Crystal record: Cu2HgSnSe2Te2 (C2)

The starting structure is a calculated one from the Open Quantum Materials Database.

r2SCAN: meta-GGA DFT (our DFT code), gave the structure
PBEsol: plane-wave DFT (our DFT code), relaxed for itself
PET-OMAD-S: machine-learned potential, relaxed for itself
HSE12s: hybrid DFT (our DFT code), at the r2SCAN geometry

Computing times, on virtual CPUs of a shared AMD EPYC server
Method | k-points | One run
r2SCAN (our DFT code) | 7×7×7 | 2.4 min on 2 CPUs
r2SCAN (VASP) | 7×7×7 | not given
PBEsol (our DFT code) | 7×7×7 | 1.7 min on 2 CPUs
r2SCAN+SOC (our DFT code) | 7×7×7 | 3.2 min on 4 CPUs
r2SCAN-L (VASP) | 7×7×7 | not given
HSE12s (our DFT code) | 7×7×7 | 1.9 min on 12 CPUs
HSE06 (our DFT code) | 7×7×7 | 2.4 min on 16 CPUs
PET-OMAD-S | n/a | under 1 s on 1 CPU
One run is the wall time to compute the 8-atom cell from scratch, at fixed geometry with those k-points, plus any analysis of its bands, orbitals and charges, which differs between methods.

HSE12s tends to make a metal's bands too wide and its moments too large, so a GGA is often nearer to measurement. HSE12s is a refit of the screened hybrid HSE06, with more exact exchange of half the range. The density of states is a broadened average over interpolated bands, and can be 20% or more from the value at the Fermi level itself.

The crystal is monoclinic, C2 (No. 5), with a = 13.324 Å, b = 6.064 Å, c = 6.054 Å, β = 116.4°. Its sites are Cu 4c (1/4, 0.496, 0.724); Se 4c (0.1397, 0.247, 0.393); Sn 2b (0, 0.023, 1/2); Te 4c (0.3551, 0.257, 0.113); Hg 2a (0, 0.493, 0).

Property | Method and value
Formation energy (eV/atom) | r2SCAN gives −0.254, PBEsol gives −0.179, PET-OMAD-S gives −0.176
Bulk modulus (GPa) | PBEsol gives 56, PET-OMAD-S gives 53
Density of states within 0.4 eV of E_F (states/eV per atom) | r2SCAN gives 0.11, PBEsol gives 0.15, HSE12s gives 0.02
Shear modulus (GPa) | PBEsol gives 20, PET-OMAD-S gives 18

At 0 K, PBEsol finds no imaginary vibration at the zone centre.